HfZr2NbO8 (I4/mmm)

This crystal was modelled from HfZr2TiO8 (I4/mmm; itself made from ZrO2 by substitution) by replacing Ti by Nb.

How was it computed?
VASP relaxed the cell in r2SCAN, with PBE PAW potentials (O, Zr_sv, Nb_sv, Hf_pv), a 520 eV cutoff, Gaussian smearing of 0.1 eV. That geometry also served for TASK (VASP). A copy was also relaxed with the machine-learned potential MACE-MPA-0.

Computing times, on virtual CPUs of a shared Intel Xeon server
Method | k-points | One run
r2SCAN (VASP) | 9×9×9 | 2 min on 8 CPUs
LAK (VASP) | 9×9×9 | 5.7 min on 4 CPUs
TASK (VASP) | 9×9×9 | 5.2 min on 4 CPUs
MACE-MPA-0 | n/a | under 1 s on 1 CPU
One run is the wall time to compute the 12-atom cell from scratch, at fixed geometry with those k-points, plus any analysis of its bands, orbitals and charges, which differs between methods.

A machine-learned potential finds that this structure, once disturbed, distorts and gains at least 24 meV per atom. Optical values are for the mean permittivity over polarisations, from direct transitions, broadened by 0.1 eV or more, and lack excitons, local fields and phonons. They have a k-mesh of their own (14×14×14), which can leave them a few per cent off. In tests on transparent crystals, the index at 589 nm was typically 11% too high in PBEsol and 6% too high in r2SCAN. TASK is a meta-GGA for band gaps, whose exchange depends strongly on the kinetic energy density, with LDA correlation. A review of the runs doubts the band gap, reflectance at 589 nm and refractive index at 589 nm, as a missing or small moment may come from starting with too little spin, or none.

Where are the atoms?
The crystal is tetragonal (I4/mmm). Its primitive cell in extended XYZ format, in Å:
12
Lattice="-2.5255 2.5255 5.0486 2.5255 -2.5255 5.0486 2.5255 2.5255 -5.0486" pbc="T T T"
O 1.266 1.266 1.246
O 1.266 1.266 -1.246
O 1.26 1.26 6.294
O 1.26 1.26 3.803
O -1.26 1.26 3.803
O 1.26 -1.26 6.294
O 1.26 -1.26 3.803
O -1.26 1.26 6.294
Nb 0 0 5.049
Zr 2.525 0 2.524
Zr 0 2.525 2.524
Hf 0 0 0

What does the calculation predict?
Property | r2SCAN | MACE-MPA-0 | TASK
Formation energy (eV/atom) | −3.461 | −3.249 | n/a
Volume per atom (Å³) | 10.73 | 11.07 | n/a
Reflectance at 589 nm (%) | 15.4 | n/a | 13.3
Refractive index at 589 nm | 2.29 | n/a | 2.15

It has no band gap in r2SCAN, and the states at the Fermi level are mainly Nb d. The hybrid HSE06 in the program VASP has no result, as it failed a test of convergence.

What is known of its stability?
At 0 K, MACE-MPA-0 finds it unstable, with imaginary vibration at the zone centre (down to 204i cm⁻¹).